Hexagonal Cs3FeZn2F9 from first principles

The starting structure is that of RbZnF3 (P63/mmc), with the Zn on one of its sites replaced by Fe, and Rb replaced by Cs.

Method
VASP relaxed the atoms and the lattice in PBE+U, with PBE PAW potentials (F, Fe_pv, Zn, Cs_sv), a 520 eV cutoff, Gaussian smearing of 0.05 eV, U = 5.3 eV on Fe d and 4×4×2 k-points along the computed cell's own vectors. r2SCAN was run once at that geometry, with no U, from the same starting spins. The spins are collinear and spin–orbit coupling is left out, so no moment has an orbital part. An atom's moment is the part within a sphere round it, so the atoms' moments needn't add up to the cell's. In a test, such moments on V to Ni lay typically 0.2 to 0.4 μB from measured ordered moments. In a test, a search of spin orders like the one below ended with antiparallel spins for three in four known antiferromagnets, and with parallel ones for seven in eight ferromagnets.

Computing times, on virtual CPUs of a shared server
Method | k-points | Work | Runs | Total CPU time
PBE+U (VASP) | 4×4×2 | 1 cell of 30 atoms, relaxed | 3 | 2.9 h
r2SCAN (VASP) | 4×4×2 | 1 cell of 30 atoms, fixed geometry | 1 | 2.4 h
A total includes any relaxation, mostly from another method's geometry, and further runs for band edges, spin states, other properties or references, whose cells and meshes can differ.

The PBE+U formation energy is against the pure elements, each relaxed by the same method but with no U on Fe. It includes the fitted corrections of Wang et al. (2021) that the Materials Project uses: −0.462 eV for each F and −2.256 eV for each Fe. In a test on known compounds, such values lay typically 0.05 eV per atom from measured enthalpies, and over 0.18 in one case of ten. It doesn't show whether the crystal is stable against other compounds.

Structure
The crystal is hexagonal, P63/mmc (No. 194), with a = 6.238 Å, c = 14.874 Å. These and the sites are of the conventional cell, and the computed one has 30 atoms.

Element | Site | Position | Spin moment in PBE+U (μB) | Spin moment in r2SCAN (μB)
F | 12k | 0.3370, 0.1685, 0.0781 | 0.02 | 0.03
F | 6h | 0.5249, 0.0498, 1/4 | 0.00 | 0.00
Fe | 2a | 0, 0, 0 | 3.79 | 3.71
Zn | 4f | 2/3, 1/3, 0.1522 | 0.01 | 0.01
Cs | 4f | 1/3, 2/3, 0.0977 | 0.00 | 0.00
Cs | 2b | 0, 0, 1/4 | 0.00 | 0.00

Results
Net spin moment of the 30-atom cell: PBE+U gives 8.00 μB, r2SCAN gives 8.00 μB
Formation energy: PBE+U gives −2.782 eV/atom
Volume: PBE+U gives 16.71 Å³ per atom

In PBE+U the state given has parallel spins, and a gap at the computed k-points. Its spins started with sizes of 5 μB on Fe. The crystal was first relaxed from a start with parallel spins, and one other pattern of signs was then tried at that geometry. The first state is the one given. The other had antiparallel spins that cancel, and lay within 1 meV per atom of Fe of it, above or below. So small a difference leaves the true order open. The relaxation kept the symmetry of the atoms and their starting spins. Any distortions of under 0.02 Å were then averaged out.